Computed properties of InAl7As7Sb (Cm)

The starting structure is that of AlAs (F-43m), with 1/8 of the Al replaced by In and 1/8 of the As replaced by Sb in one ordered arrangement.

VASP relaxed the cell in HSE06, with PBE PAW potentials (Al, As, In_d, Sb_GW), a 450 eV cutoff, Gaussian smearing of 0.02 eV, 25% exact exchange screened at 0.2 1/Å, and energies, forces and stresses corrected to twice the k-points along each axis by r2SCAN's change. A copy was also relaxed with r2SCAN (VASP).

Computing times, on virtual CPUs of a shared Intel Xeon server
Method | k-points | One run
HSE06 (VASP) | 3×3×1 | 7.4 min on 6 CPUs
r2SCAN (VASP) | 7×7×2 | 4.2 min on 6 CPUs
mBEEF (VASP) | 7×7×2 | 7.3 min on 4 CPUs
mBJ (VASP) | 7×7×2 | 31 min on 4 CPUs
G0W0@r2SCAN (VASP) | 4×4×1 | 23 min on 16 CPUs
evGW0@r2SCAN (VASP) | 4×4×1 | 34 min on 16 CPUs
One run is the wall time to compute the 16-atom cell from scratch, at fixed geometry with those k-points, plus any analysis of its bands, orbitals and charges, which differs between methods. Semilocal runs correct the energies, forces and stresses of HSE06 (VASP) for a coarse k-mesh, and a single run's time leaves them out.

Spin-orbit coupling is left out of the properties listed below, though the crystal holds Sb. The HSE06 k-mesh is coarse, which can put its gap about 0.1 eV off.

Property | Method and value
Band gap (eV) | HSE06 gives 1.84, r2SCAN gives 1.48
Formation energy (eV/atom) | HSE06 gives −0.552, r2SCAN gives −0.545
Volume per atom (Å³) | HSE06 gives 24.21, r2SCAN gives 24.24

In HSE06 the valence edge is mainly Sb p and As p. The self-consistent evGW0@r2SCAN in the program VASP gives a band gap of 1.79 eV. PBEsol in the program GPAW disagrees on the formation energy, giving −0.358 eV/atom. The machine-learned potential PET-OMat-S disagrees on the formation energy, giving −0.400 eV/atom. The tight-binding model GFN1-xTB has no result, as it failed a test of convergence.

At 0 K, the machine-learned potential PET-OMat-S finds no imaginary vibration in a supercell of 64 atoms.

The crystal is monoclinic (Cm). Its primitive cell in fractional coordinates:
a, b, c = 7.069, 7.069, 14.201 Å; α, β, γ = 99.6°, 99.6°, 33.66°
Al 0.0029 0.0029 0.0089
Al 0.7518 0.7518 0.129
Al 0.4997 0.4997 0.2499
Al 0.2474 0.2474 0.37
Al 0.995 0.995 0.4914
Al 0.7413 0.7413 0.609
Al 0.2532 0.2532 0.8898
As 0.5654 0.5654 0.0983
As 0.3133 0.3133 0.2188
As 0.0611 0.0611 0.3399
As 0.8096 0.8096 0.4596
As 0.558 0.558 0.5791
As 0.0711 0.0711 0.8598
As 0.8178 0.8178 0.9776
In 0.5102 0.5102 0.7513
Sb 0.3023 0.3023 0.7176